Magnetic moments of Pd14Ni6Bi7 (R-3)

The starting structure is that of Pd20Sb7 (R-3), with the Pd on one of its sites replaced by Ni, and Sb replaced by Bi.

VASP relaxed the atoms and the lattice in PBE, with PBE PAW potentials (Ni_pv, Pd, Bi), a 520 eV cutoff, Gaussian smearing of 0.1 eV and 4×4×4 k-points along the computed cell's own vectors. The spins are collinear and spin–orbit coupling is left out, so no moment has an orbital part. An atom's moment is the part within a sphere round it, so the atoms' moments needn't add up to the cell's.

Computing times, on virtual CPUs of a shared Intel Xeon server
Method | k-points | Work | Runs | Total CPU time
PBE (VASP) | 4×4×4 | 1 cell of 27 atoms, relaxed | 5 | 12 h
A total includes any relaxation, mostly from another method's geometry, and further runs for band edges, spin states, other properties or references, whose cells and meshes can differ.

The atoms moved far, or the cell changed much in shape, as it relaxed. So its bonds may not be those of the starting structure. The PBE formation energy is against the pure elements, each relaxed by the same method, and has no fitted corrections. In a test on known compounds, such values lay typically 0.05 eV per atom from measured enthalpies, and over 0.18 in one case of ten. It doesn't show whether the crystal is stable against other compounds.

Net spin moment of the 27-atom cell: PBE gives 0.00 μB
Formation energy: PBE gives −0.071 eV/atom
Volume: PBE gives 17.38 Å³ per atom

In PBE the state given has no atom with a moment of 0.1 μB or more, and no gap or one of under 0.1 eV. Its spins started with sizes of 1.5 μB on Ni. The crystal was first relaxed from a start with parallel spins, and two other patterns of signs were then tried at that geometry. Both ended with much the same moments as the first. An order that wasn't tried may lie lower. The relaxation kept the symmetry of the atoms and their starting spins. Any distortions of under 0.02 Å were then averaged out.

The crystal is trigonal (R-3). Its 27-atom cell in POSCAR format:
Pd14Ni6Bi7
1.0
6.0613 3.4995 3.6869
-6.0613 3.4995 3.6869
0 -6.999 3.6869
Ni Pd Bi
6 14 7
Direct
0.6645 0.9873 0.5288
0.9873 0.5288 0.6645
0.5288 0.6645 0.9873
0.3355 0.0127 0.4712
0.0127 0.4712 0.3355
0.4712 0.3355 0.0127
0.6201 0.6201 0.6201
0.3799 0.3799 0.3799
0.9257 0.2212 0.7588
0.2212 0.7588 0.9257
0.7588 0.9257 0.2212
0.0743 0.7788 0.2412
0.7788 0.2412 0.0743
0.2412 0.0743 0.7788
0.4394 0.7416 0.2947
0.7416 0.2947 0.4394
0.2947 0.4394 0.7416
0.5606 0.2584 0.7053
0.2584 0.7053 0.5606
0.7053 0.5606 0.2584
0 0 0
0.1948 0.452 0.0738
0.452 0.0738 0.1948
0.0738 0.1948 0.452
0.8052 0.548 0.9262
0.548 0.9262 0.8052
0.9262 0.8052 0.548

Spin moments in μB, in the same order of atoms:
PBE: 0.00 0.00 0.00 0.00 0.00 0.00 0.00 0.00 0.00 0.00 0.00 0.00 0.00 0.00 0.00 0.00 0.00 0.00 0.00 0.00 0.00 0.00 0.00 0.00 0.00 0.00 0.00